Relaxed structures: Cd5SeTe4

One point defect at a time was put into Cd5SeTe4: Cd vacancy (site 3 of 5); Te interstitial. The perfect cell has 30 atoms. Its lattice was held, and the atoms relaxed.

A neutral Cd vacancy (site 3 of 5) in Cd5SeTe4 (Cm), 30-atom cell, relaxed in PBEsol (Quantum ESPRESSO):
29
Lattice="-6.8147 -3.9344 0 6.8147 -3.9344 0 2.2716 1.3115 18.5171" pbc="T T T"
Te -0.001 -5.242 0.896
Te -2.276 -1.314 0.899
Te 2.274 -1.314 0.896
Cd 0 -5.24 3.732
Cd -2.279 -1.316 3.734
Cd 2.277 -1.315 3.732
Te -4.556 -2.631 4.745
Te -0.001 -2.611 4.743
Te 4.553 -2.63 4.743
Cd -4.654 -2.687 7.612
Cd 4.649 -2.685 7.609
Cd -0.001 -2.5 7.609
Te -2.273 -3.935 8.454
Te 2.27 -3.935 8.454
Te -0.004 -0.002 8.84
Cd -2.262 -3.935 11.373
Cd 2.276 -3.926 11.373
Se 0.007 -5.205 11.889
Se -2.309 -1.333 11.892
Se 2.31 -1.326 11.889
Cd 0.002 -5.234 14.473
Cd -2.285 -1.319 14.475
Cd 2.283 -1.315 14.473
Te -4.557 -2.631 15.573
Te 0.001 -2.609 15.563
Te 4.556 -2.629 15.563
Cd -4.544 -2.624 18.383
Cd -0.001 -2.623 18.371
Cd 4.543 -2.624 18.371

A neutral Te interstitial in Cd5SeTe4 (Cm), 30-atom cell, relaxed in PBEsol (Quantum ESPRESSO):
31
Lattice="-6.8147 -3.9344 0 6.8147 -3.9344 0 2.2716 1.3115 18.5171" pbc="T T T"
Cd -0.01 -0.021 0.075
Te 0 -5.225 0.874
Te -2.291 -1.373 0.86
Te 2.338 -1.276 0.887
Cd -2.223 -1.423 3.634
Cd 0.023 -5.285 3.669
Cd 2.358 -1.355 3.685
Te -4.51 -2.659 4.607
Te 0.075 -2.667 4.6
Te 4.6 -2.742 4.579
Cd 4.664 -2.9 7.367
Cd 0.187 -2.75 7.391
Cd -4.371 -2.644 7.391
Te -2.142 -4.151 8.097
Te 0.214 -0.099 8.326
Te 2.378 -4.027 8.521
Te -1.627 -1.344 10.745
Cd -2.09 -4.175 10.869
Cd 0.584 0.257 11.238
Cd 2.04 -3.722 11.346
Se -0.036 -5.228 12.047
Se 2.555 -1.254 12.015
Se 3.415 -5.613 12.621
Cd 2.374 -1.159 14.647
Cd 0.04 -5.206 14.682
Cd 4.533 -5.137 14.922
Te 0.075 -2.537 15.506
Te 4.577 -2.498 15.705
Te 2.233 -6.511 15.808
Cd 0.04 -2.637 18.298
Cd 4.556 -2.589 18.497
